Relaxed structures: SnGe3

One point defect at a time was put into SnGe3: Ge vacancy (next to 2 Ge and 2 Sn); Sn vacancy. The perfect cell has 32 atoms. Its lattice was held, and the atoms relaxed.

SnGe3 (Pmm2), relaxed in r2SCAN:
{"group": "Pmm2", "cell": {"a": 4.154, "b": 6.853, "c": 7.236}, "sites": [["Ge", "2g", 0, 0.1793, 0.1473], ["Ge", "2g", 0, 0.3159, 0.8331], ["Ge", "2h", 0.5, 0.1829, 0.6847], ["Sn", "2h", 0.5, 0.2963, 0.335]]}

SnGe3 (Pmm2), relaxed in PBEsol:
{"group": "Pmm2", "cell": {"a": 4.148, "b": 6.832, "c": 7.229}, "sites": [["Ge", "2g", 0, 0.1798, 0.1469], ["Ge", "2g", 0, 0.3161, 0.8325], ["Ge", "2h", 0.5, 0.183, 0.685], ["Sn", "2h", 0.5, 0.2959, 0.3356]]}

A neutral Ge vacancy (next to 2 Ge and 2 Sn) in SnGe3 (Pmm2), 32-atom cell, relaxed in r2SCAN:
31
Lattice="0 6.8534 7.2362 0 -6.8534 7.2362 8.3073 -6.8534 0" pbc="T T T"
Ge 0 -0.707 1.072
Sn 6.66 -4.982 2.265
Sn 1.972 -1.976 2.409
Ge 6.27 -5.591 4.917
Ge 6.247 -1.271 4.945
Ge 2.038 1.262 4.917
Ge 6.239 -8.104 4.974
Ge 2.037 -5.609 4.992
Ge 2.069 -1.251 4.974
Ge 4.144 -9.027 6.02
Ge 4.151 -4.712 5.998
Ge 0 -2.213 6.026
Ge 4.163 -2.174 6.02
Ge 4.156 2.142 5.998
Ge 0 2.203 6.057
Ge 0 4.764 6.135
Ge 0 -4.759 6.254
Ge 4.138 -8.113 8.319
Ge 4.03 -5.641 8.314
Ge 4.17 -1.26 8.319
Ge 0 -1.211 8.285
Ge 0 1.23 8.319
Ge 4.277 1.213 8.314
Sn 1.648 -4.982 9.501
Sn 6.257 -8.984 9.639
Sn 2.05 -2.131 9.639
Sn 6.335 -1.976 9.645
Sn 6.188 -4.793 9.674
Sn 2.119 2.06 9.674
Ge 6.27 -5.609 12.228
Ge 2.06 -1.271 12.181

A neutral Ge vacancy (next to 2 Ge and 2 Sn) in SnGe3 (Pmm2), 32-atom cell, relaxed in PBEsol:
31
Lattice="0 6.8324 7.2294 0 -6.8324 7.2294 8.2953 -6.8324 0" pbc="T T T"
Ge 0 -0.544 1.029
Sn 6.643 -4.995 2.239
Sn 1.926 -1.943 2.386
Ge 6.264 -5.575 4.902
Ge 6.238 -1.27 4.94
Ge 2.031 1.258 4.902
Ge 6.243 -8.09 4.969
Ge 2.023 -5.59 5.003
Ge 2.052 -1.258 4.969
Ge 4.139 -9.005 6.005
Ge 4.15 -4.704 5.989
Ge 0 -2.249 6.031
Ge 4.157 -2.173 6.005
Ge 4.145 2.128 5.989
Ge 0 2.205 6.043
Ge 0 4.759 6.143
Ge 0 -4.806 6.348
Ge 4.128 -8.09 8.309
Ge 4.049 -5.614 8.311
Ge 4.167 -1.258 8.309
Ge 0 -1.221 8.275
Ge 0 1.221 8.304
Ge 4.247 1.218 8.311
Sn 1.652 -4.995 9.468
Sn 6.244 -8.976 9.635
Sn 2.052 -2.143 9.635
Sn 6.37 -1.943 9.615
Sn 6.197 -4.768 9.678
Sn 2.098 2.064 9.678
Ge 6.272 -5.59 12.232
Ge 2.057 -1.27 12.169

A neutral Sn vacancy in SnGe3 (Pmm2), 32-atom cell, relaxed in r2SCAN:
31
Lattice="0 6.8534 7.2362 0 -6.8534 7.2362 8.3073 -6.8534 0" pbc="T T T"
Sn 6.184 -4.836 2.411
Sn 2.077 -2.027 2.407
Ge 2.077 -5.75 4.926
Ge 2.077 -1.187 4.903
Ge 2.077 1.357 4.892
Ge 6.228 -8.126 4.97
Ge 6.245 -5.615 4.968
Ge 6.233 -1.272 4.97
Ge 0.021 -4.707 5.982
Ge 4.132 -4.707 5.982
Ge 0.042 -2.168 6.02
Ge 4.112 -2.168 6.02
Ge 4.141 -9.019 6.05
Ge 0.008 2.146 6.081
Ge 4.145 2.146 6.081
Ge 0.012 4.688 6.05
Ge 4.159 -7.965 8.313
Ge 0.076 -5.482 8.335
Ge 4.077 -5.482 8.335
Ge 8.302 -1.112 8.313
Ge 0.042 1.042 8.311
Ge 4.111 1.042 8.311
Ge 0.406 -1.447 8.398
Ge 3.748 -1.447 8.398
Sn 6.34 -8.862 9.621
Sn 6.277 -4.836 9.647
Sn 6.121 -2.009 9.621
Sn 2.077 -4.216 9.69
Sn 2.077 2.021 9.665
Ge 2.077 -1.451 12.016
Ge 6.216 -5.615 12.204

A neutral Sn vacancy in SnGe3 (Pmm2), 32-atom cell, relaxed in PBEsol:
31
Lattice="0 6.8324 7.2294 0 -6.8324 7.2294 8.2953 -6.8324 0" pbc="T T T"
Sn 6.169 -4.821 2.409
Sn 2.074 -2.018 2.405
Ge 2.074 -5.753 4.918
Ge 2.074 -1.171 4.904
Ge 2.074 1.37 4.877
Ge 6.221 -8.108 4.969
Ge 6.239 -5.598 4.969
Ge 6.222 -1.276 4.969
Ge 4.117 -8.988 6.028
Ge 0.029 -4.69 5.968
Ge 4.119 -4.69 5.968
Ge 0.048 -2.155 6.033
Ge 4.1 -2.155 6.033
Ge 0.031 4.677 6.028
Ge 0.01 2.139 6.084
Ge 4.137 2.139 6.084
Ge 4.148 -7.927 8.291
Ge 0.097 -5.442 8.333
Ge 4.051 -5.442 8.333
Ge 0.047 0.997 8.306
Ge 4.1 0.997 8.306
Ge -0.001 5.737 8.291
Ge 0.483 -1.502 8.442
Ge 3.665 -1.502 8.442
Sn 6.33 -8.819 9.602
Sn 6.274 -4.821 9.638
Sn 6.113 -1.986 9.602
Sn 2.074 -4.096 9.687
Sn 2.074 2.013 9.66
Ge 2.074 -1.48 11.908
Ge 6.204 -5.598 12.199
